Relaxed structures: B6O

A uniaxial stress strained B6O along [0001]. Positive strain is tensile. The atoms and the rest of the lattice relaxed, so that the only stress is the imposed one.

B6O (R-3m), relaxed in SCAN (VASP):
{"group": "R-3m", "cell": {"a": 5.364, "c": 12.258}, "sites": [["B", "18h", 0.0169, 0.5084, 0.3071], ["B", "18h", 0.1104, 0.2209, 0.8873], ["O", "6c", 0, 0, 0.3777]]}

B6O (R-3m), -1.5% uniaxial strain along [0001], relaxed in r2SCAN (VASP):
{"group": "R-3m", "cell": {"a": 5.383, "c": 12.094}, "sites": [["B", "18h", 0.0167, 0.5084, 0.3068], ["B", "18h", 0.11, 0.2199, 0.887], ["O", "6c", 0, 0, 0.3783]]}

B6O (R-3m), -1.5% uniaxial strain along [0001], relaxed in PBEsol (VASP):
{"group": "R-3m", "cell": {"a": 5.377, "c": 12.077}, "sites": [["B", "18h", 0.0173, 0.5086, 0.3068], ["B", "18h", 0.1099, 0.2198, 0.8871], ["O", "6c", 0, 0, 0.3786]]}

B6O (R-3m), -1.5% uniaxial strain along [0001], relaxed in SCAN (VASP):
{"group": "R-3m", "cell": {"a": 5.37, "c": 12.074}, "sites": [["B", "18h", 0.0168, 0.5084, 0.3068], ["B", "18h", 0.11, 0.22, 0.887], ["O", "6c", 0, 0, 0.3782]]}

B6O (R-3m), -3% uniaxial strain along [0001], relaxed in r2SCAN (VASP):
{"group": "R-3m", "cell": {"a": 5.389, "c": 11.91}, "sites": [["B", "18h", 0.0166, 0.5083, 0.3065], ["B", "18h", 0.1095, 0.219, 0.8866], ["O", "6c", 0, 0, 0.3787]]}

B6O (R-3m), -3% uniaxial strain along [0001], relaxed in PBEsol (VASP):
{"group": "R-3m", "cell": {"a": 5.384, "c": 11.893}, "sites": [["B", "18h", 0.0172, 0.5086, 0.3065], ["B", "18h", 0.1094, 0.2188, 0.8867], ["O", "6c", 0, 0, 0.379]]}

B6O (R-3m), -3% uniaxial strain along [0001], relaxed in SCAN (VASP):
{"group": "R-3m", "cell": {"a": 5.376, "c": 11.89}, "sites": [["B", "18h", 0.0167, 0.5084, 0.3065], ["B", "18h", 0.1096, 0.2191, 0.8866], ["O", "6c", 0, 0, 0.3786]]}

B6O (R-3m), -4.5% uniaxial strain along [0001], relaxed in r2SCAN (VASP):
{"group": "R-3m", "cell": {"a": 5.396, "c": 11.726}, "sites": [["B", "18h", 0.0165, 0.5082, 0.3062], ["B", "18h", 0.109, 0.2179, 0.8862], ["O", "6c", 0, 0, 0.3791]]}

B6O (R-3m), -4.5% uniaxial strain along [0001], relaxed in PBEsol (VASP):
{"group": "R-3m", "cell": {"a": 5.392, "c": 11.709}, "sites": [["B", "18h", 0.0171, 0.5086, 0.3061], ["B", "18h", 0.1088, 0.2177, 0.8862], ["O", "6c", 0, 0, 0.3793]]}

B6O (R-3m), -4.5% uniaxial strain along [0001], relaxed in SCAN (VASP):
{"group": "R-3m", "cell": {"a": 5.383, "c": 11.706}, "sites": [["B", "18h", 0.0166, 0.5083, 0.3062], ["B", "18h", 0.109, 0.2181, 0.8861], ["O", "6c", 0, 0, 0.3789]]}

B6O (R-3m), -4.5% uniaxial strain along [0001], other dimensions held, relaxed in r2SCAN (VASP):
{"group": "R-3m", "cell": {"a": 5.377, "c": 11.726}, "sites": [["B", "18h", 0.0166, 0.5083, 0.3062], ["B", "18h", 0.1091, 0.2182, 0.8862], ["O", "6c", 0, 0, 0.3794]]}

B6O (R-3m), -4.5% uniaxial strain along [0001], other dimensions held, relaxed in PBEsol (VASP):
{"group": "R-3m", "cell": {"a": 5.371, "c": 11.709}, "sites": [["B", "18h", 0.0173, 0.5086, 0.3061], ["B", "18h", 0.109, 0.218, 0.8863], ["O", "6c", 0, 0, 0.3797]]}

B6O (R-3m), -4.5% uniaxial strain along [0001], other dimensions held, relaxed in SCAN (VASP):
{"group": "R-3m", "cell": {"a": 5.364, "c": 11.706}, "sites": [["B", "18h", 0.0168, 0.5084, 0.3062], ["B", "18h", 0.1092, 0.2183, 0.8862], ["O", "6c", 0, 0, 0.3793]]}
